Ba2Al4Si3Sn (P-4m2)

Ba2Al4Si3Sn was derived from Ba2Al4Si3Ge (P-4m2) by replacing Ge by Sn.

How was it computed?
We optimised the atoms and lattice with plane-wave r2SCAN in our DFT code, keeping the symmetry. For comparison we relaxed it with the hybrid HSE06 (our DFT code) and PBEsol (our DFT code).

Computing times, on virtual CPUs of a shared AMD EPYC server
Method | k-points | One run
r2SCAN (our DFT code) | 7×7×3 | 39 s on 1 CPU
PBEsol (our DFT code) | 7×7×3 | 21 s on 1 CPU
revTPSS (VASP) | 7×7×3 | not given
HSE06 (our DFT code) | 7×7×3 | 52 s on 4 CPUs
HISS+SOC (our DFT code) | 7×7×3 | 3.1 min on 12 CPUs
One run is the wall time to compute the 10-atom cell from scratch, at fixed geometry with those k-points, plus any analysis of its bands, orbitals and charges, which differs between methods.

The resistivity is only the part that phonons cause in a perfect, ordered crystal, by the Boltzmann equation with harmonic phonons and no thermal expansion. In tests, half of 74 compounds measured 1.1 to 2 times r2SCAN's value, or 1.2 to 2.1 times PBEsol's, in part from their defects. A quarter measured more, carbides often several times as much, and a few about a third less than was computed. The mean over directions is the inverse of the mean conductivity, and is near a polycrystal's value. HSE06 tends to make a metal's bands too wide and its moments too large, so a GGA is often nearer to measurement. The density of states is a broadened average over interpolated bands, and can be 20% or more from the value at the Fermi level itself.

Where are the atoms?
The crystal is tetragonal (P-4m2). Its primitive cell in POSCAR format:
Ba2Al4Si3Sn
1.0
4.8182 0 0
0 4.8182 0
0 0 10.0568
Al Si Sn Ba
4 3 1 2
Direct
0 0 0
0.5 0.5 0
0 0.5 0.628
0.5 0 0.372
0 0 0.5
0 0.5 0.885
0.5 0 0.115
0.5 0.5 0.5
0 0.5 0.2493
0.5 0 0.7507

What does the calculation predict?
Property | r2SCAN | HSE06 | PBEsol
Formation energy (eV/atom) | −0.244 | −0.234 | −0.270
Volume per atom (Å³) | 23.35 | 23.15 | 22.62
Resistivity from phonons at 300 K (mean over directions), in μΩ cm | 24.0 | n/a | 22.0
Bulk modulus (GPa) | n/a | n/a | 60
Density of states at E_F (states/eV per atom) | 0.34 | 0.31 | 0.37

It has no band gap in r2SCAN. It has none in HSE06 or HISS+SOC either.

What is known of its stability?
At 0 K, r2SCAN finds no imaginary vibration in a supercell of 180 atoms, though HSE06 finds it unstable against strain.